Relaxed structures: In2GaP3

In In2GaP3, one In atom in 8 (site 2 of 2) was replaced by Mg, Zn or Ge. All runs used one cell of 24 atoms, in which the atoms and the lattice relaxed.

In2GaP3 (P3m1), relaxed in PBE+D3 (CP2K):
{"group": "P3m1", "cell": {"a": 4.094, "c": 10.048}, "sites": [["Ga", "1a", 0, 0, 0.0007], ["In", "1b", "1/3", "2/3", 0.6737], ["In", "1c", "2/3", "1/3", 0.3275], ["P", "1a", 0, 0, 0.2368], ["P", "1b", "1/3", "2/3", 0.9294], ["P", "1c", "2/3", "1/3", 0.5819]]}

Mg substituting for In (site 2 of 2) in In2GaP3 (P3m1), 1 in 8, relaxed in PBEsol (Quantum ESPRESSO):
{"group": "P3m1", "cell": {"a": 8.054, "c": 9.996}, "sites": [["Ga", "1b", "1/3", "2/3", 0.0021], ["Ga", "3d", 0.3304, 0.1652, 0.9995], ["In", "1c", "2/3", "1/3", 0.6682], ["In", "3d", 0.0054, 0.5027, 0.3279], ["In", "3d", 0.1673, 0.3345, 0.6698], ["Mg", "1a", 0, 0, 0.3197], ["P", "1a", 0, 0, 0.0696], ["P", "1b", "1/3", "2/3", 0.7668], ["P", "1c", "2/3", "1/3", 0.4162], ["P", "3d", 0.1632, 0.3263, 0.4194], ["P", "3d", 0.3344, 0.1672, 0.7637], ["P", "3d", 0.5003, 0.0006, 0.0722]]}

Mg substituting for In (site 2 of 2) in In2GaP3 (P3m1), 1 in 8, relaxed in PBE+D3 (CP2K):
{"group": "P3m1", "cell": {"a": 8.13, "c": 10.091}, "sites": [["Ga", "1b", "1/3", "2/3", 0.0014], ["Ga", "3d", 0.3307, 0.1654, 0], ["In", "1c", "2/3", "1/3", 0.6693], ["In", "3d", 0.0056, 0.5028, 0.3287], ["In", "3d", 0.1668, 0.3336, 0.6694], ["Mg", "1a", 0, 0, 0.3157], ["P", "1a", 0, 0, 0.0685], ["P", "1b", "1/3", "2/3", 0.7657], ["P", "1c", "2/3", "1/3", 0.4171], ["P", "3d", 0.1624, 0.3247, 0.4188], ["P", "3d", 0.3343, 0.1671, 0.7642], ["P", "3d", 0.5002, 0.0003, 0.073]]}

Zn substituting for In (site 2 of 2) in In2GaP3 (P3m1), 1 in 8, relaxed in PBEsol (Quantum ESPRESSO):
{"group": "P3m1", "cell": {"a": 8.013, "c": 9.916}, "sites": [["Ga", "1b", "1/3", "2/3", 0.9985], ["Ga", "3d", 0.3274, 0.1637, 0.0034], ["In", "1c", "2/3", "1/3", 0.674], ["In", "3d", 0.0051, 0.5025, 0.3277], ["In", "3d", 0.1659, 0.3318, 0.6653], ["P", "1a", 0, 0, 0.085], ["P", "1b", "1/3", "2/3", 0.7605], ["P", "1c", "2/3", "1/3", 0.4197], ["P", "3d", 0.1569, 0.3137, 0.4127], ["P", "3d", 0.331, 0.1655, 0.766], ["P", "3d", 0.5, 0.0001, 0.0714], ["Zn", "1a", 0, 0, 0.3227]]}

Zn substituting for In (site 2 of 2) in In2GaP3 (P3m1), 1 in 8, relaxed in PBE+D3 (CP2K):
{"group": "P3m1", "cell": {"a": 8.092, "c": 10.012}, "sites": [["Ga", "1b", "1/3", "2/3", 0.9983], ["Ga", "3d", 0.3272, 0.1636, 0.0035], ["In", "1c", "2/3", "1/3", 0.6746], ["In", "3d", 0.0048, 0.5024, 0.3276], ["In", "3d", 0.1657, 0.3315, 0.6652], ["P", "1a", 0, 0, 0.0848], ["P", "1b", "1/3", "2/3", 0.7602], ["P", "1c", "2/3", "1/3", 0.42], ["P", "3d", 0.1573, 0.3145, 0.4127], ["P", "3d", 0.3309, 0.1655, 0.766], ["P", "3d", 0.5, 0, 0.0715], ["Zn", "1a", 0, 0, 0.3226]]}

Ge substituting for In (site 2 of 2) in In2GaP3 (P3m1), 1 in 8, relaxed in PBEsol (Quantum ESPRESSO):
{"group": "P3m1", "cell": {"a": 8.1, "c": 9.867}, "sites": [["Ga", "1b", "1/3", "2/3", 0.9955], ["Ga", "3d", 0.333, 0.1665, 0.0057], ["Ge", "1a", 0, 0, 0.3276], ["In", "1c", "2/3", "1/3", 0.6801], ["In", "3d", 0.1647, 0.3294, 0.6695], ["In", "3d", 0.5014, 0.0028, 0.3241], ["P", "1a", 0, 0, 0.0846], ["P", "1b", "1/3", "2/3", 0.7548], ["P", "1c", "2/3", "1/3", 0.4226], ["P", "3d", 0.0017, 0.5008, 0.0682], ["P", "3d", 0.1599, 0.3198, 0.4107], ["P", "3d", 0.3302, 0.1651, 0.7667]]}

Ge substituting for In (site 2 of 2) in In2GaP3 (P3m1), 1 in 8, relaxed in PBE+D3 (CP2K):
{"group": "P3m1", "cell": {"a": 8.187, "c": 9.974}, "sites": [["Ga", "1b", "1/3", "2/3", 0.9952], ["Ga", "3d", 0.3333, 0.1667, 0.0052], ["Ge", "1a", 0, 0, 0.328], ["In", "1c", "2/3", "1/3", 0.6795], ["In", "3d", 0.1648, 0.3296, 0.6698], ["In", "3d", 0.5013, 0.0026, 0.3243], ["P", "1a", 0, 0, 0.0841], ["P", "1b", "1/3", "2/3", 0.755], ["P", "1c", "2/3", "1/3", 0.422], ["P", "3d", 0.0013, 0.5006, 0.0685], ["P", "3d", 0.1603, 0.3207, 0.4112], ["P", "3d", 0.3306, 0.1653, 0.7664]]}
